Monoclinic K2PdO3 from first principles

This crystal was modelled from Na2PdO3 (C2/m) by replacing Na by K.

Structure relaxed by r2SCAN in our DFT code. Also run on that structure: the hybrid HSE06 (our DFT code). Relaxed separately: PBEsol (our DFT code) and the machine-learned potential SevenNet-0.

Computing times, on virtual CPUs of a shared AMD EPYC server
Method | k-points | One run
r2SCAN (our DFT code) | 6×6×5 | 94 s on 1 CPU
PBEsol (our DFT code) | 6×6×5 | 72 s on 1 CPU
r2SCAN+D3(BJ)-ATM (our DFT code) | 6×6×5 | 54 s on 1 CPU
B1WC (VASP) | 3×3×3 | not given
HSE06 (our DFT code) | 3×3×3 | 68 s on 1 CPU
SevenNet-0 | n/a | under 1 s on 1 CPU
One run is the wall time to compute the 12-atom cell from scratch, at fixed geometry with those k-points, plus any analysis of its bands, orbitals and charges, which differs between methods.

Property | r2SCAN | HSE06 | PBEsol | SevenNet-0
Band gap (eV) | 0.88 | 2.18 | 0.57 | n/a
Formation energy (eV/atom) | −1.030 | n/a | −0.954 | −0.909
Volume per atom (Å³) | 14.05 | n/a | 13.85 | 14.86
Bulk modulus (GPa) | n/a | n/a | 88 | 74
Harmonic-mean electron mass (m_e) | 2.383 | n/a | 2.217 | n/a
Shear modulus (GPa) | n/a | n/a | 39 | 31
Debye temperature from elasticity (K) | n/a | n/a | 403 | 360
Highest TO phonon at Γ (cm⁻¹) | 519 | n/a | 510 | 454

In r2SCAN the gap is indirect; the valence edge is mainly O p and Pd d; the conduction edge is mainly O p and Pd d. SOGGA11 in the program VASP disagrees on the harmonic-mean electron mass, giving 3.337 m_e.

At 0 K, r2SCAN finds no imaginary vibration at the zone centre.

The crystal is monoclinic (C2/m). Its primitive cell in extended XYZ format, in Å:
12
Lattice="2.851 -4.9407 -0.0131 2.851 4.9407 -0.0131 -1.9442 0 5.992" pbc="T T T"
O -0.311 0 4.095
O 4.069 0 1.871
O 0.773 1.906 1.868
O 2.985 -1.906 4.098
O 2.985 1.906 4.098
O 0.773 -1.906 1.868
K 0 0 0
K 1.879 0 2.983
K 2.851 -1.528 -0.013
K 2.851 1.528 -0.013
Pd 1.879 -3.292 2.983
Pd 1.879 3.292 2.983

K has 6 O at 2.46 to 2.83 Å; Pd has 6 O at 2.09 to 2.10 Å.